Crystal record: Ti6MoFe (I4/mmm)

The starting structure is a calculated one from the Alexandria database (agm005820876).

We optimised the atoms and lattice with plane-wave r2SCAN in VASP, keeping the symmetry. We then ran the hybrid HSE06 (VASP) on the result. For comparison we relaxed it with PBEsol (GPAW) and the machine-learned potential PET-OMat-S.

Computing times, on virtual CPUs of a shared Intel Xeon server
Method | k-points | One run
r2SCAN (VASP) | 9×9×9 | not given
r2SCAN (GPAW) | 9×9×9 | 11 min on 8 CPUs
PBEsol (GPAW) | 9×9×9 | 3 min on 8 CPUs
rMS-RPBEl (VASP) | 9×9×9 | not given
TPSS (VASP) | 9×9×9 | not given
HSE06 (VASP) | 8×8×8 | not given
PET-OMat-S | n/a | under 1 s on 1 CPU
One run is the wall time to compute the 8-atom cell from scratch, at fixed geometry with those k-points, plus any analysis of its bands, orbitals and charges, which differs between methods. HSE06 (VASP) takes its exact exchange from every second k-point along each axis.

The properties listed below are for a state with no moment on Fe. HSE06 tends to make a metal's bands too wide and its moments too large, so a GGA is often nearer to measurement. The density of states is a broadened average over interpolated bands, and can be 20% or more from the value at the Fermi level itself. The k-mesh alone can make changes of about 3% in the density of states, so its trend here is hardly resolved.

Property | r2SCAN | HSE06 | PBEsol | PET-OMat-S
Formation energy (eV/atom) | −0.014 | n/a | −0.092 | −0.085
Volume per atom (Å³) | 15.81 | n/a | 15.28 | 15.89
Bulk modulus (GPa) | n/a | n/a | n/a | 123
Density of states at E_F (states/eV per atom) | 1.21 | 0.76 | 1.35 | n/a

It has no band gap in r2SCAN, and the states at the Fermi level are mainly Ti d. It has none in HSE06 either.

At 0 K, PET-OMat-S finds no imaginary vibration in a supercell of 32 atoms.

The crystal is tetragonal (I4/mmm). Its primitive cell in extended XYZ format, in Å:
8
Lattice="0 -3.0809 3.0809 0 3.0809 3.0809 -6.6639 0 -3.0809" pbc="T T T"
Ti -3.338 0 3.081
Ti -3.326 0 0
Ti -5.207 -1.54 1.54
Ti -1.457 1.54 1.54
Ti -5.207 1.54 1.54
Ti -1.457 -1.54 1.54
Fe 0 0 3.081
Mo 0 0 0